Relaxed structures: Zr6C3N

In Zr6C3N, every Zr atom was replaced by Ti or Hf. Each began in the structure of Zr6C3N, and the atoms and the lattice relaxed within its symmetry.

Zr6C3N (C2), relaxed in SOGGA (VASP):
{"group": "C2", "cell": {"a": 5.668, "b": 9.872, "c": 5.666, "beta": 109.0}, "sites": [["C", "2a", 0, 0.0837, 0], ["C", "2a", 0, 0.4164, 0], ["C", "2b", 0, 0.5837, 0.5], ["N", "2b", 0, 0.9177, 0.5], ["Zr", "4c", 0.2485, 0.0701, 0.7488], ["Zr", "4c", 0.2489, 0.7504, 0.7502], ["Zr", "4c", 0.2491, 0.9288, 0.2511]]}

Ti6C3N (C2), relaxed in r2SCAN (our DFT code):
{"group": "C2", "cell": {"a": 5.238, "b": 9.182, "c": 5.237, "beta": 108.47}, "sites": [["C", "2a", 0, 0.0854, 0], ["C", "2a", 0, 0.4144, 0], ["C", "2b", 0, 0.5858, 0.5], ["N", "2b", 0, 0.9158, 0.5], ["Ti", "4c", 0.2488, 0.0668, 0.749], ["Ti", "4c", 0.2488, 0.932, 0.2513], ["Ti", "4c", 0.249, 0.7504, 0.7503]]}

Ti6C3N (C2), relaxed in PBEsol (our DFT code):
{"group": "C2", "cell": {"a": 5.206, "b": 9.093, "c": 5.204, "beta": 108.55}, "sites": [["C", "2a", 0, 0.0855, 0], ["C", "2a", 0, 0.4146, 0], ["C", "2b", 0, 0.5855, 0.5], ["N", "2b", 0, 0.9158, 0.5], ["Ti", "4c", 0.2485, 0.0676, 0.7488], ["Ti", "4c", 0.2486, 0.9311, 0.2514], ["Ti", "4c", 0.2486, 0.7506, 0.7499]]}

Ti6C3N (C2), relaxed in SOGGA (VASP):
{"group": "C2", "cell": {"a": 5.197, "b": 9.072, "c": 5.195, "beta": 108.56}, "sites": [["C", "2a", 0, 0.0853, 0], ["C", "2a", 0, 0.4147, 0], ["C", "2b", 0, 0.5854, 0.5], ["N", "2b", 0, 0.916, 0.5], ["Ti", "4c", 0.2485, 0.0681, 0.7488], ["Ti", "4c", 0.2486, 0.9306, 0.2514], ["Ti", "4c", 0.2486, 0.7506, 0.7499]]}

Ti6C3N (C2), relaxed in HSE06 (our DFT code):
{"group": "C2", "cell": {"a": 5.207, "b": 9.142, "c": 5.205, "beta": 108.49}, "sites": [["C", "2a", 0, 0.0854, 0], ["C", "2a", 0, 0.4143, 0], ["C", "2b", 0, 0.5859, 0.5], ["N", "2b", 0, 0.9157, 0.5], ["Ti", "4c", 0.2489, 0.9325, 0.2512], ["Ti", "4c", 0.2489, 0.0664, 0.749], ["Ti", "4c", 0.2493, 0.7504, 0.7504]]}

Hf6C3N (C2), relaxed in PBEsol (our DFT code):
{"group": "C2", "cell": {"a": 5.588, "b": 9.746, "c": 5.586, "beta": 108.76}, "sites": [["C", "2a", 0, 0.0838, 0], ["C", "2a", 0, 0.4158, 0], ["C", "2b", 0, 0.5843, 0.5], ["Hf", "4c", 0.2491, 0.0709, 0.7492], ["Hf", "4c", 0.2495, 0.9285, 0.2507], ["Hf", "4c", 0.2498, 0.75, 0.7506], ["N", "2b", 0, 0.9175, 0.5]]}

Hf6C3N (C2), relaxed in SOGGA (VASP):
{"group": "C2", "cell": {"a": 5.573, "b": 9.718, "c": 5.571, "beta": 108.78}, "sites": [["C", "2a", 0, 0.0839, 0], ["C", "2a", 0, 0.4157, 0], ["C", "2b", 0, 0.5843, 0.5], ["Hf", "4c", 0.2489, 0.0709, 0.749], ["Hf", "4c", 0.2493, 0.9283, 0.2508], ["Hf", "4c", 0.2496, 0.7501, 0.7504], ["N", "2b", 0, 0.9175, 0.5]]}

Hf6C3N (C2), relaxed in HSE06 (our DFT code):
{"group": "C2", "cell": {"a": 5.619, "b": 9.849, "c": 5.616, "beta": 108.67}, "sites": [["C", "2a", 0, 0.0842, 0], ["C", "2a", 0, 0.4151, 0], ["C", "2b", 0, 0.585, 0.5], ["Hf", "4c", 0.2493, 0.0694, 0.7492], ["Hf", "4c", 0.2496, 0.9301, 0.2505], ["Hf", "4c", 0.2497, 0.2498, 0.2491], ["N", "2b", 0, 0.9171, 0.5]]}

Ti6C3N (C2), held on the lattice of Zr6C3N, relaxed in r2SCAN (our DFT code):
{"group": "C2", "cell": {"a": 5.722, "b": 10.004, "c": 5.72, "beta": 108.89}, "sites": [["C", "2a", 0, 0.0883, 0], ["C", "2a", 0, 0.4116, 0], ["C", "2b", 0, 0.5865, 0.5], ["N", "2b", 0, 0.9201, 0.5], ["Ti", "4c", 0.2431, 0.2481, 0.2414], ["Ti", "4c", 0.2493, 0.951, 0.249], ["Ti", "4c", 0.2499, 0.5476, 0.2523]]}

Ti6C3N (C2), held on the lattice of Zr6C3N, relaxed in PBEsol (our DFT code):
{"group": "C2", "cell": {"a": 5.677, "b": 9.892, "c": 5.676, "beta": 109.0}, "sites": [["C", "2a", 0, 0.0877, 0], ["C", "2b", 0, 0.5882, 0.5], ["C", "2b", 0, 0.9123, 0.5], ["N", "2a", 0, 0.4162, 0], ["Ti", "4c", 0.248, 0.5486, 0.2473], ["Ti", "4c", 0.2482, 0.7492, 0.7479], ["Ti", "4c", 0.2495, 0.95, 0.2514]]}

Ti6C3N (C2), held on the lattice of Zr6C3N, relaxed in SOGGA (VASP):
{"group": "C2", "cell": {"a": 5.668, "b": 9.872, "c": 5.666, "beta": 108.99}, "sites": [["C", "2a", 0, 0.088, 0], ["C", "2a", 0, 0.4124, 0], ["C", "2b", 0, 0.5876, 0.5], ["N", "2b", 0, 0.9163, 0.5], ["Ti", "4c", 0.248, 0.0495, 0.7474], ["Ti", "4c", 0.2484, 0.2493, 0.248], ["Ti", "4c", 0.2496, 0.4491, 0.7512]]}

Ti6C3N (C2), held on the lattice of Zr6C3N, relaxed in HSE06 (our DFT code):
{"group": "C2", "cell": {"a": 5.694, "b": 9.97, "c": 5.693, "beta": 108.9}, "sites": [["C", "2a", 0, 0.0881, 0], ["C", "2a", 0, 0.4113, 0], ["C", "2b", 0, 0.5863, 0.5], ["N", "2b", 0, 0.9216, 0.5], ["Ti", "4c", 0.2414, 0.2479, 0.2395], ["Ti", "4c", 0.2491, 0.9515, 0.2489], ["Ti", "4c", 0.2491, 0.547, 0.2517]]}
